Relaxed structures: RuRh2Pd

Films of RuRh2Pd with (110) faces were cut to different thicknesses. Each has the bulk's composition, and bare surfaces. The in-plane lattice was held at the bulk's, and all atoms relaxed.

RuRh2Pd (P4/mmm), relaxed in r2SCAN+SOC:
{"group": "P4/mmm", "cell": {"a": 2.697, "c": 7.679}, "sites": [["Pd", "1b", 0, 0, 0.5], ["Rh", "2h", 0.5, 0.5, 0.2379], ["Ru", "1a", 0, 0, 0]]}

The (110) surface of RuRh2Pd (P4/mmm), 3.8 Å film, relaxed in r2SCAN:
8
Lattice="7.682 0 0 0 3.8122 0 0 0 14.8955" pbc="T T F"
Rh 1.879 0 6.546
Rh 5.803 0 6.546
Pd 3.841 1.906 6.46
Ru 0 1.906 6.697
Ru 0 0 8.198
Rh 1.879 1.906 8.35
Rh 5.803 1.906 8.35
Pd 3.841 0 8.435

The (110) surface of RuRh2Pd (P4/mmm), 3.8 Å film, relaxed in PBEsol:
8
Lattice="7.6271 0 0 0 3.7933 0 0 0 14.8955" pbc="T T F"
Pd 3.814 1.897 6.477
Rh 1.876 0 6.556
Rh 5.751 0 6.556
Ru 0 1.897 6.69
Ru 0 0 8.205
Rh 1.876 1.897 8.34
Rh 5.751 1.897 8.34
Pd 3.814 0 8.418

The (110) surface of RuRh2Pd (P4/mmm), 3.8 Å film, relaxed in r2SCAN+SOC:
8
Lattice="7.679 0 0 0 3.8142 0 0 0 14.8955" pbc="T T F"
Rh 1.877 0 6.548
Rh 5.802 0 6.548
Pd 3.84 1.907 6.46
Ru 0 1.907 6.692
Ru 0 0 8.203
Rh 1.877 1.907 8.348
Rh 5.802 1.907 8.348
Pd 3.84 0 8.435

The (110) surface of RuRh2Pd (P4/mmm), 5.7 Å film, relaxed in r2SCAN:
12
Lattice="7.682 0 0 0 3.8122 0 0 0 16.7911" pbc="T T F"
Pd 3.841 1.906 6.459
Rh 1.827 0 6.557
Rh 5.855 0 6.557
Ru 0 1.906 6.62
Ru 0 0 8.396
Pd 3.841 0 8.396
Rh 1.857 1.906 8.396
Rh 5.825 1.906 8.396
Rh 1.827 0 10.234
Rh 5.855 0 10.234
Ru 0 1.906 10.172
Pd 3.841 1.906 10.332

The (110) surface of RuRh2Pd (P4/mmm), 5.7 Å film, relaxed in PBEsol:
12
Lattice="7.6271 0 0 0 3.7933 0 0 0 16.7911" pbc="T T F"
Pd 3.814 1.897 6.478
Rh 1.824 0 6.567
Rh 5.803 0 6.567
Ru 0 1.897 6.624
Ru 0 0 8.396
Pd 3.814 0 8.396
Rh 1.849 1.897 8.396
Rh 5.778 1.897 8.396
Rh 1.824 0 10.224
Rh 5.803 0 10.224
Ru 0 1.897 10.167
Pd 3.814 1.897 10.313

The (110) surface of RuRh2Pd (P4/mmm), 5.7 Å film, relaxed in r2SCAN+SOC:
12
Lattice="7.679 0 0 0 3.8142 0 0 0 16.7911" pbc="T T F"
Pd 3.84 1.907 6.46
Rh 1.826 0 6.555
Rh 5.853 0 6.555
Ru 0 1.907 6.618
Ru 0 0 8.396
Pd 3.84 0 8.396
Rh 1.857 1.907 8.396
Rh 5.822 1.907 8.396
Rh 1.826 0 10.236
Rh 5.853 0 10.236
Ru 0 1.907 10.173
Pd 3.84 1.907 10.331

The (110) surface of RuRh2Pd (P4/mmm), 7.6 Å film, relaxed in r2SCAN:
16
Lattice="7.682 0 0 0 3.8122 0 0 0 18.6866" pbc="T T F"
Pd 3.841 1.906 6.44
Rh 1.829 0 6.53
Rh 5.853 0 6.53
Ru 0 1.906 6.631
Ru 0 0 8.293
Pd 3.841 0 8.376
Rh 1.841 1.906 8.398
Rh 5.841 1.906 8.398
Rh 1.841 0 10.289
Rh 5.841 0 10.289
Pd 3.841 1.906 10.311
Ru 0 1.906 10.394
Ru 0 0 12.056
Pd 3.841 0 12.246
Rh 1.829 1.906 12.157
Rh 5.853 1.906 12.157

The (110) surface of RuRh2Pd (P4/mmm), 7.6 Å film, relaxed in PBEsol:
16
Lattice="7.6271 0 0 0 3.7933 0 0 0 18.6866" pbc="T T F"
Rh 1.824 0 6.548
Rh 5.804 0 6.548
Pd 3.814 1.897 6.467
Ru 0 1.897 6.64
Ru 0 0 8.317
Pd 3.814 0 8.38
Rh 1.835 1.897 8.399
Rh 5.793 1.897 8.399
Rh 1.835 0 10.287
Rh 5.793 0 10.287
Pd 3.814 1.897 10.307
Ru 0 1.897 10.37
Ru 0 0 12.047
Rh 1.824 1.897 12.138
Rh 5.804 1.897 12.138
Pd 3.814 0 12.219

The (110) surface of RuRh2Pd (P4/mmm), 7.6 Å film, relaxed in r2SCAN+SOC:
16
Lattice="7.679 0 0 0 3.8142 0 0 0 18.6866" pbc="T T F"
Pd 3.84 1.907 6.441
Rh 1.829 0 6.529
Rh 5.85 0 6.529
Ru 0 1.907 6.63
Ru 0 0 8.295
Pd 3.84 0 8.375
Rh 1.841 1.907 8.398
Rh 5.838 1.907 8.398
Rh 1.841 0 10.289
Rh 5.838 0 10.289
Pd 3.84 1.907 10.312
Ru 0 1.907 10.392
Ru 0 0 12.056
Pd 3.84 0 12.246
Rh 1.829 1.907 12.158
Rh 5.85 1.907 12.158
